Relaxed structures: LiRuIn2

Biaxial strain was applied to LiRuIn2 in the (110) plane. Positive strain is tensile. The atoms and the rest of the lattice relaxed, so that the only stress is the imposed one.

LiRuIn2 (Fm-3m), +1.5% biaxial strain in the (110) plane, relaxed in PBEsol:
{"group": "Immm", "cell": {"a": 4.496, "b": 4.612, "c": 6.523}, "sites": [["In", "4j", 0, 0.5, 0.2511], ["Li", "2a", 0, 0, 0], ["Ru", "2c", 0, 0, 0.5]]}

LiRuIn2 (Fm-3m), +3% biaxial strain in the (110) plane, relaxed in PBEsol:
{"group": "Immm", "cell": {"a": 4.447, "b": 4.68, "c": 6.619}, "sites": [["In", "4j", 0, 0.5, 0.252], ["Li", "2a", 0, 0, 0], ["Ru", "2c", 0, 0, 0.5]]}

LiRuIn2 (Fm-3m), +4.5% biaxial strain in the (110) plane, relaxed in PBEsol:
{"group": "Immm", "cell": {"a": 4.399, "b": 4.749, "c": 6.716}, "sites": [["In", "4j", 0, 0.5, 0.2524], ["Li", "2a", 0, 0, 0], ["Ru", "2c", 0, 0, 0.5]]}

LiRuIn2 (Fm-3m), +4.5% biaxial strain in the (110) plane, other dimensions held, relaxed in PBEsol:
{"group": "Immm", "cell": {"a": 4.544, "b": 4.749, "c": 6.716}, "sites": [["In", "4j", 0, 0.5, 0.2508], ["Li", "2a", 0, 0, 0], ["Ru", "2c", 0, 0, 0.5]]}
